Crystal record: NaTi2Cr6O13 (R-3)

The starting structure is that of NaTi8O13 (R-3), with the Ti on one of its sites replaced by Cr.

Method
VASP relaxed the atoms and the lattice in PBE+U, with PBE PAW potentials (O, Na_pv, Ti_pv, Cr_pv), a 520 eV cutoff, Gaussian smearing of 0.05 eV, U = 3.7 eV on Cr d and 4×4×4 k-points along the computed cell's own vectors. r2SCAN was run once at that geometry, with no U, from the same starting spins. Its potential for Cr has the 3p shell in the core. The spins are collinear and spin–orbit coupling is left out, so no moment has an orbital part. An atom's moment is the part within a sphere round it, so the atoms' moments needn't add up to the cell's. In a test, such moments on V to Ni lay typically 0.2 to 0.4 μB from measured ordered moments. In a test, a search of spin orders like the one below ended with antiparallel spins for three in four known antiferromagnets, and with parallel ones for seven in eight ferromagnets.

Computing times, on virtual CPUs of a shared Intel Xeon server
Method | k-points | Work | Runs | Total CPU time
PBE+U (VASP) | 4×4×4 | 1 cell of 22 atoms, relaxed | 5 | 3.3 h
r2SCAN (VASP) | 4×4×4 | 1 cell of 22 atoms, fixed geometry | 1 | 34 min
A total includes any relaxation, mostly from another method's geometry, and further runs for band edges, spin states, other properties or references, whose cells and meshes can differ.

In a metal, r2SCAN tends to overstate moments. The PBE+U formation energy is against the pure elements, each relaxed by the same method but with no U on Cr. It includes the fitted corrections of Wang et al. (2021) that the Materials Project uses: −0.687 eV for each O and −1.999 eV for each Cr. In a test on known compounds, such values lay typically 0.05 eV per atom from measured enthalpies, and over 0.18 in one case of ten. It doesn't show whether the crystal is stable against other compounds.

Structure
The crystal is trigonal, R-3 (No. 148, hexagonal axes), with a = 7.849 Å, c = 14.100 Å. These and the sites are of the conventional cell, and the computed one has 22 atoms.

Element | Site | Position | Spin moment in PBE+U (μB) | Spin moment in r2SCAN (μB)
O | 3a | 0, 0, 0 | −0.02 | 0.04
O | 18f | 0.1849, 0.4251, 0.0032 | −0.03 | −0.01
O | 18f | 0.1828, 0.2069, 0.1685 | −0.04 | −0.01
Na | 3b | 0, 0, 1/2 | 0.00 | 0.00
Ti | 6c | 0, 0, 0.2740 | 0.10 | 0.14
Cr | 18f | 0.2405, 0.0220, 0.0867 | 3.10 | 3.04

Results
Net spin moment of the 22-atom cell: PBE+U gives 19.00 μB, r2SCAN gives 19.00 μB
Formation energy: PBE+U gives −2.559 eV/atom
Volume: PBE+U gives 11.40 Å³ per atom

In PBE+U the state given has parallel spins, and no gap or one of under 0.1 eV. Its spins started with sizes of 0.6 μB on Ti and 4 μB on Cr. The crystal was first relaxed from a start with parallel spins, and two other patterns of signs were then tried at that geometry. The first state is the one given. The nearest other had antiparallel spins that don't cancel, with a net moment of 13.00 μB for this cell, and lay 8 meV per atom of Cr above it. So small a difference leaves the true order open. The relaxation kept the symmetry of the atoms and their starting spins. Any distortions of under 0.02 Å were then averaged out.